MnIrB4 (Pmm2)

The starting structure is that of RuB2 (Pmmn), with Ru replaced by equal parts of Mn and Ir in one ordered arrangement.

Method
We optimised the atoms and lattice with plane-wave PBE in GPAW, keeping the symmetry. For comparison we relaxed it with the machine-learned potential PET-OMat-S.

Computing times, on virtual CPUs of a shared server
Method | k-points | One run
PBE (GPAW) | 12×8×9 | 51 s on 4 CPUs
PET-OMat-S | n/a | under 1 s on 1 CPU
One run is the wall time to compute the 6-atom cell from scratch, at fixed geometry with those k-points, plus any analysis of its bands, orbitals and charges, which differs between methods.

The density of states is a broadened average over interpolated bands, and can be 20% or more from the value at the Fermi level itself. The properties listed below are for a state with no moment on Mn. The formation energy's elemental references include antiferromagnetic fcc Mn.

Structure
{"space_group": "Pmm2 (No. 25)", "abc_angstrom": [2.854, 4.601, 3.944], "angles": [90, 90, 90], "sites": [["B", "2g", 0, 0.2115, 0.3588], ["B", "2h", 0.5, 0.3115, 0.6315], ["Mn", "1d", 0.5, 0.5, 0.1607], ["Ir", "1a", 0, 0, 0.8588]]}

Properties
Property | Method and value
Formation energy (eV/atom) | PBE gives −0.264, PET-OMat-S gives −0.261
Volume per atom (Å³) | PBE gives 8.63, PET-OMat-S gives 8.59
Bulk modulus (GPa) | PET-OMat-S gives 277
Density of states at E_F (states/eV per atom) | PBE gives 0.31
Shear modulus (GPa) | PET-OMat-S gives 148
Debye temperature from elasticity (K) | PET-OMat-S gives 643
Highest phonon at Γ (cm⁻¹) | PET-OMat-S gives 910

It has no band gap in PBE, and the states at the Fermi level are mainly Mn d and Ir d.

Stability
At 0 K, PBE in the program VASP finds no imaginary vibration at the zone centre.